Crystal record: V2MoO6 (P-31m)

This crystal was derived from Ta2MoO6 (P-31m) by replacing Ta by V.

How was it computed?
Our DFT code relaxed the cell in r2SCAN, with our DFT code's soft PAW datasets, plane waves to 500 eV, Gaussian smearing of 0.1 eV. A copy was also relaxed with the hybrid HSE03 (our DFT code) and PBEsol (VASP).

Computing times, on virtual CPUs of a shared AMD EPYC server
Method | k-points | One run
r2SCAN (our DFT code) | 7×7×7 | 48 s on 1 CPU
r2SCAN (VASP) | 7×7×7 | not given
PBEsol (VASP) | 7×7×7 | not given
r2SCAN+SOC (VASP) | 7×7×7 | not given
revTPSS (VASP) | 7×7×7 | not given
HSE03 (our DFT code) | 7×7×7 | 63 s on 6 CPUs
HSE06 (our DFT code) | 7×7×7 | 48 s on 8 CPUs
PBEsol+DMFT (w2dynamics) | 10×10×10 | not given
One run is the wall time to compute the 9-atom cell from scratch, at fixed geometry with those k-points, plus any analysis of its bands, orbitals and charges, which differs between methods. DMFT's k-points and times are for primitive cells, which can have fewer atoms, and one run covers its bands and all the iterations of its loop.

HSE03 tends to make a metal's bands too wide and its moments too large, so a GGA is often nearer to measurement. HSE03 is the screened hybrid HSE with about the range that was first printed for it, which is shorter than HSE06's. The density of states is a broadened average over interpolated bands, and can be 20% or more from the value at the Fermi level itself. Bulk V2MoO6 was computed with parallel spins. At its relaxed geometry under PBEsol, one antiparallel start ends about 40 meV per magnetic atom higher, and no other order was tried.

What does the calculation predict?
Formation energy (eV/atom): r2SCAN gives −2.446, PBEsol gives −2.294
Spin moment per atom (μB): r2SCAN gives 0.44, HSE03 gives 0.44, PBEsol gives 0.41
Volume per atom (Å³): r2SCAN gives 10.06, HSE03 gives 10.10, PBEsol gives 9.95
Density of states at E_F (states/eV per atom): r2SCAN gives 0.27, HSE03 gives 0.07, PBEsol gives 0.47

It has no band gap in r2SCAN, and the states at the Fermi level are mainly V d and Mo d. It has none in HSE03 either. The machine-learned potential MACE-MPA-0 disagrees on the volume per atom, giving 10.93 Å³. Dynamical mean-field theory (PBEsol+DMFT in w2dynamics; U = 3.7 eV and J = 0.53 eV on Mo d; U = 5.8 eV and J = 0.64 eV on V d; a static U of 8 eV on O p) describes the paramagnet at 600 K. Such results depend on U and J, and some true Mott insulators stay metals. The paramagnet is a metal whose quasiparticles are damped, so its mass enhancement is rough. It has a mass enhancement of 3.2 and unscreened d moments of up to 1.4 μB.

What is known of its stability?
At 0 K, the machine-learned potential MACE-MPA-0 finds no imaginary vibration in a supercell of 72 atoms.

Where are the atoms?
data_V2MoO6
_symmetry_space_group_name_H-M 'P-31m'
_symmetry_Int_Tables_number 162
_cell_length_a 4.853
_cell_length_b 4.853
_cell_length_c 4.438
_cell_angle_alpha 90
_cell_angle_beta 90
_cell_angle_gamma 120
loop_
_atom_site_label
_atom_site_fract_x
_atom_site_fract_y
_atom_site_fract_z
O1 0 0.3293 0.2423
Mo1 0 0 0.5
V1 0.3333 0.6667 0